Zr6AuZn (Pm-3)

Zr6AuZn was modelled from Zr6AgGa (Pm-3) by replacing Ga by Zn, then replacing Ag by Au.

How was it computed?
Structure relaxed by r2SCAN in the program VASP. Relaxed separately: PBEsol (GPAW) and the machine-learned potential PET-OMat-S.

Computing times, on virtual CPUs of a shared Intel Xeon server
Method | k-points | One run
r2SCAN (VASP) | 8×8×8 | not given
r2SCAN (GPAW) | 8×8×8 | 7.1 min on 8 CPUs
PBEsol (GPAW) | 8×8×8 | 6.9 min on 2 CPUs
PET-OMat-S | n/a | under 1 s on 1 CPU
One run is the wall time to compute the 8-atom cell from scratch, at fixed geometry with those k-points, plus any analysis of its bands, orbitals and charges, which differs between methods.

The density of states is a broadened average over interpolated bands, and can be 20% or more from the value at the Fermi level itself.

Where are the atoms?
data_Zr6AuZn
_symmetry_space_group_name_H-M 'Pm-3'
_symmetry_Int_Tables_number 200
_cell_length_a 5.498
_cell_length_b 5.498
_cell_length_c 5.498
_cell_angle_alpha 90
_cell_angle_beta 90
_cell_angle_gamma 90
loop_
_atom_site_label
_atom_site_fract_x
_atom_site_fract_y
_atom_site_fract_z
Zn1 0.5 0.5 0.5
Zr1 0 0.5 0.2492
Au1 0 0 0

What does the calculation predict?
Property | r2SCAN | PBEsol | PET-OMat-S
Formation energy (eV/atom) | −0.258 | −0.280 | −0.249
Volume per atom (Å³) | 20.78 | 19.97 | 20.98
Bulk modulus (GPa) | n/a | n/a | 103
Density of states at E_F (states/eV per atom) | 1.04 | 1.08 | n/a

It has no band gap in r2SCAN, and the states at the Fermi level are mainly Zr d.

What is known of its stability?
At 0 K, PET-OMat-S finds no imaginary vibration in a supercell of 64 atoms.